Relaxed structures: NiSi2P3

Films of NiSi2P3 were cut with (010) or (100) faces. Each has the bulk's composition, and bare surfaces. Indices refer to the conventional cell of the ordered crystal (Imm2). The in-plane lattice was held at the bulk's, and all atoms relaxed.

NiSi2P3 (Imm2), relaxed in PBEsol (GPAW):
{"group": "Imm2", "cell": {"a": 3.5, "b": 11.079, "c": 5.283}, "sites": [["Ni", "2b", 0, 0.5, 0.7479], ["P", "2a", 0, 0, 0.0074], ["P", "4d", 0, 0.3391, 0.9865], ["Si", "4d", 0, 0.165, 0.7576]]}

The (010) surface of NiSi2P3 (Imm2), 11.1 Å film, relaxed in PBEsol (GPAW):
12
Lattice="5.2835 0 0 0 3.4993 0 0 0 22.1842" pbc="T T F"
P 0.097 0 6.054
Si 4.57 1.75 7.156
Ni 1.078 0 8.134
P 2.512 1.75 8.271
P 5.21 0 10.046
Si 3.739 1.75 10.176
Si 1.097 0 12.008
P 2.568 1.75 12.139
P 5.154 0 13.913
Ni 3.72 1.75 14.051
Si 1.928 0 15.028
P 2.739 1.75 16.131

The (100) surface of NiSi2P3 (Imm2), 10.5 Å film, relaxed in PBEsol (GPAW):
36
Lattice="5.2835 0 0 0 11.0782 0 0 0 21.7366" pbc="T T F"
P 2.671 5.539 5.752
P 2.784 1.884 6.353
P 2.784 9.194 6.353
Si 3.4 3.934 7.068
Si 3.4 7.145 7.068
Ni 3.296 0 7.422
Ni 1.792 5.539 7.988
Si 1.364 1.856 8.064
P 0.179 3.898 8.147
P 0.179 7.18 8.147
Si 1.364 9.222 8.064
P 0.002 0 8.277
P 2.78 1.825 9.893
P 2.78 9.253 9.893
Ni 4.002 0 10.004
Si 4.104 3.74 9.988
P 2.711 5.539 10.034
Si 4.104 7.338 9.988
P 0.069 0 11.702
Si 1.462 1.799 11.748
Ni 1.36 5.539 11.733
Si 1.462 9.279 11.748
P 0.139 3.714 11.844
P 0.139 7.365 11.844
P 2.643 5.539 13.46
P 2.821 1.641 13.59
P 2.821 9.437 13.59
Ni 4.434 0 13.749
Si 4.005 3.683 13.673
Si 4.005 7.395 13.673
Ni 0.654 5.539 14.314
Si 0.758 1.606 14.669
Si 0.758 9.473 14.669
P 0.142 3.655 15.383
P 0.142 7.423 15.383
P 0.029 0 15.984
